Relaxed structures: In4AlSb5

Shear strain was applied to In4AlSb5 between [110] and [001]. The strain is the decrease of the right angle between them, in hundredths of a radian. Indices refer to the conventional cell of the ordered crystal (I-4m2). On the cubic axes of the simpler crystal in which Al and In aren't told apart, [001] is of the type <100> and [110] is of the type <100>. Only the atoms relaxed in the strained cells.

In4AlSb5 (I-4m2), relaxed in AM05 (VASP):
{"group": "I-4m2", "cell": {"a": 4.587, "c": 32.157}, "sites": [["Al", "2a", 0, 0, 0], ["In", "4e", 0, 0, 0.1989], ["In", "4e", 0, 0, 0.4034], ["Sb", "2d", 0, 0.5, 0.75], ["Sb", "4f", 0, 0.5, 0.1477], ["Sb", "4f", 0, 0.5, 0.5451]]}

In4AlSb5 (I-4m2), relaxed in vdW-DF2 (VASP):
{"group": "I-4m2", "cell": {"a": 4.782, "c": 33.551}, "sites": [["Al", "2a", 0, 0, 0], ["In", "4e", 0, 0, 0.1986], ["In", "4e", 0, 0, 0.4039], ["Sb", "2d", 0, 0.5, 0.75], ["Sb", "4f", 0, 0.5, 0.1473], ["Sb", "4f", 0, 0.5, 0.5443]]}

In4AlSb5 (I-4m2), relaxed in HISS (our DFT code):
{"group": "I-4m2", "cell": {"a": 4.543, "c": 32.174}, "sites": [["Al", "2a", 0, 0, 0], ["In", "4e", 0, 0, 0.1989], ["In", "4e", 0, 0, 0.4033], ["Sb", "2d", 0, 0.5, 0.75], ["Sb", "4f", 0, 0.5, 0.1478], ["Sb", "4f", 0, 0.5, 0.5452]]}

In4AlSb5 (I-4m2), relaxed in PBEsol+D3(BJ) (SIESTA):
{"group": "I-4m2", "cell": {"a": 4.544, "c": 31.813}, "sites": [["Al", "2a", 0, 0, 0], ["In", "4e", 0, 0, 0.1988], ["In", "4e", 0, 0, 0.4036], ["Sb", "2d", 0, 0.5, 0.75], ["Sb", "4f", 0, 0.5, 0.1476], ["Sb", "4f", 0, 0.5, 0.5448]]}

In4AlSb5 (I-4m2), +0.75% shear strain between [110] and [001], relaxed in r2SCAN (our DFT code):
{"group": "C2", "cell": {"a": 6.491, "b": 6.49, "c": 16.431, "beta": 100.96}, "sites": [["Al", "2a", 0, 0.9998, 0], ["In", "4c", 0.0961, 0.4993, 0.1929], ["In", "4c", 0.1988, 0.9994, 0.3976], ["Sb", "2b", 0, 0.2506, 0.5], ["Sb", "4c", 0.1026, 0.7507, 0.7048], ["Sb", "4c", 0.2054, 0.2505, 0.9103]]}

In4AlSb5 (I-4m2), +0.75% shear strain between [110] and [001], relaxed in PBEsol (our DFT code):
{"group": "C2", "cell": {"a": 6.467, "b": 6.467, "c": 16.312, "beta": 101.0}, "sites": [["Al", "2a", 0, 0.9996, 0], ["In", "4c", 0.0961, 0.4993, 0.193], ["In", "4c", 0.1988, 0.9993, 0.3976], ["Sb", "2b", 0, 0.2507, 0.5], ["Sb", "4c", 0.1025, 0.7508, 0.7047], ["Sb", "4c", 0.2052, 0.2505, 0.9101]]}

In4AlSb5 (I-4m2), +0.75% shear strain between [110] and [001], relaxed in AM05 (VASP):
{"group": "C2", "cell": {"a": 6.486, "b": 6.486, "c": 16.378, "beta": 100.99}, "sites": [["Al", "2a", 0, 0.9996, 0], ["In", "4c", 0.0964, 0.4994, 0.1932], ["In", "4c", 0.199, 0.9993, 0.3977], ["Sb", "2b", 0, 0.2505, 0.5], ["Sb", "4c", 0.1024, 0.7507, 0.7046], ["Sb", "4c", 0.2049, 0.2505, 0.9098]]}

In4AlSb5 (I-4m2), +0.75% shear strain between [110] and [001], relaxed in HISS (our DFT code):
{"group": "C2", "cell": {"a": 6.426, "b": 6.426, "c": 16.381, "beta": 100.88}, "sites": [["Al", "2a", 0, 0.9995, 0], ["In", "4c", 0.0963, 0.4996, 0.1934], ["In", "4c", 0.199, 0.9992, 0.3978], ["Sb", "2b", 0, 0.2503, 0.5], ["Sb", "4c", 0.1025, 0.7509, 0.7044], ["Sb", "4c", 0.2048, 0.2505, 0.9095]]}

In4AlSb5 (I-4m2), +1.5% shear strain between [110] and [001], relaxed in r2SCAN (our DFT code):
{"group": "C2", "cell": {"a": 6.491, "b": 6.49, "c": 16.407, "beta": 100.55}, "sites": [["Al", "2a", 0, 0.9996, 0], ["In", "4c", 0.0957, 0.4985, 0.1929], ["In", "4c", 0.1987, 0.9987, 0.3976], ["Sb", "2b", 0, 0.2513, 0.5], ["Sb", "4c", 0.1027, 0.7514, 0.7048], ["Sb", "4c", 0.2057, 0.2509, 0.9103]]}

In4AlSb5 (I-4m2), +1.5% shear strain between [110] and [001], relaxed in PBEsol (our DFT code):
{"group": "C2", "cell": {"a": 6.467, "b": 6.467, "c": 16.289, "beta": 100.59}, "sites": [["Al", "2a", 0, 0.9993, 0], ["In", "4c", 0.0958, 0.4985, 0.193], ["In", "4c", 0.1988, 0.9987, 0.3976], ["Sb", "2b", 0, 0.2513, 0.5], ["Sb", "4c", 0.1026, 0.7515, 0.7047], ["Sb", "4c", 0.2055, 0.251, 0.9101]]}

In4AlSb5 (I-4m2), +1.5% shear strain between [110] and [001], relaxed in AM05 (VASP):
{"group": "C2", "cell": {"a": 6.487, "b": 6.486, "c": 16.355, "beta": 100.58}, "sites": [["Al", "2a", 0, 0.9993, 0], ["In", "4c", 0.0961, 0.4986, 0.1932], ["In", "4c", 0.1989, 0.9987, 0.3977], ["Sb", "2b", 0, 0.2512, 0.5], ["Sb", "4c", 0.1025, 0.7515, 0.7046], ["Sb", "4c", 0.2052, 0.251, 0.9098]]}

In4AlSb5 (I-4m2), +1.5% shear strain between [110] and [001], relaxed in HISS (our DFT code):
{"group": "C2", "cell": {"a": 6.426, "b": 6.426, "c": 16.357, "beta": 100.47}, "sites": [["Al", "2a", 0, 0.9994, 0], ["In", "4c", 0.096, 0.4989, 0.1934], ["In", "4c", 0.199, 0.9985, 0.3978], ["Sb", "2b", 0, 0.2509, 0.5], ["Sb", "4c", 0.1027, 0.7515, 0.7044], ["Sb", "4c", 0.2051, 0.251, 0.9095]]}

In4AlSb5 (I-4m2), +2.25% shear strain between [110] and [001], relaxed in r2SCAN (our DFT code):
{"group": "C2", "cell": {"a": 6.491, "b": 6.49, "c": 16.384, "beta": 100.13}, "sites": [["Al", "2a", 0, 0.9994, 0], ["In", "4c", 0.0953, 0.4978, 0.1929], ["In", "4c", 0.1986, 0.9981, 0.3976], ["Sb", "2b", 0, 0.2519, 0.5], ["Sb", "4c", 0.1029, 0.7521, 0.7048], ["Sb", "4c", 0.206, 0.2514, 0.9103]]}

In4AlSb5 (I-4m2), +2.25% shear strain between [110] and [001], relaxed in PBEsol (our DFT code):
{"group": "C2", "cell": {"a": 6.467, "b": 6.467, "c": 16.266, "beta": 100.18}, "sites": [["Al", "2a", 0, 0.9991, 0], ["In", "4c", 0.0955, 0.4977, 0.193], ["In", "4c", 0.1987, 0.998, 0.3976], ["Sb", "2b", 0, 0.252, 0.5], ["Sb", "4c", 0.1028, 0.7522, 0.7047], ["Sb", "4c", 0.2057, 0.2515, 0.9101]]}

In4AlSb5 (I-4m2), +2.25% shear strain between [110] and [001], relaxed in AM05 (VASP):
{"group": "C2", "cell": {"a": 6.487, "b": 6.486, "c": 16.332, "beta": 100.16}, "sites": [["Al", "2a", 0, 0.999, 0], ["In", "4c", 0.0958, 0.4978, 0.1932], ["In", "4c", 0.1989, 0.9981, 0.3977], ["Sb", "2b", 0, 0.2519, 0.5], ["Sb", "4c", 0.1026, 0.7521, 0.7046], ["Sb", "4c", 0.2054, 0.2514, 0.9098]]}

In4AlSb5 (I-4m2), +2.25% shear strain between [110] and [001], relaxed in vdW-DF2 (VASP):
{"group": "C2", "cell": {"a": 6.764, "b": 6.763, "c": 17.039, "beta": 100.16}, "sites": [["Al", "2a", 0, 0.9995, 0], ["In", "4c", 0.0946, 0.4979, 0.1921], ["In", "4c", 0.1983, 0.9982, 0.3973], ["Sb", "2b", 0, 0.2519, 0.5], ["Sb", "4c", 0.1034, 0.752, 0.7054], ["Sb", "4c", 0.2066, 0.2511, 0.9113]]}

In4AlSb5 (I-4m2), +2.25% shear strain between [110] and [001], relaxed in HISS (our DFT code):
{"group": "C2", "cell": {"a": 6.426, "b": 6.426, "c": 16.334, "beta": 100.05}, "sites": [["Al", "2a", 0, 0.9992, 0], ["In", "4c", 0.0957, 0.4981, 0.1934], ["In", "4c", 0.199, 0.9979, 0.3978], ["Sb", "2b", 0, 0.2515, 0.5], ["Sb", "4c", 0.1028, 0.7522, 0.7044], ["Sb", "4c", 0.2053, 0.2515, 0.9095]]}

In4AlSb5 (I-4m2), +2.25% shear strain between [110] and [001], relaxed in PBEsol+D3(BJ) (SIESTA):
{"group": "C2", "cell": {"a": 6.426, "b": 6.426, "c": 16.16, "beta": 100.18}, "sites": [["Al", "2a", 0, 0.9992, 0], ["In", "4c", 0.0949, 0.4976, 0.1928], ["In", "4c", 0.1986, 0.9979, 0.3976], ["Sb", "2b", 0, 0.2521, 0.5], ["Sb", "4c", 0.1031, 0.7524, 0.7049], ["Sb", "4c", 0.2063, 0.2515, 0.9104]]}
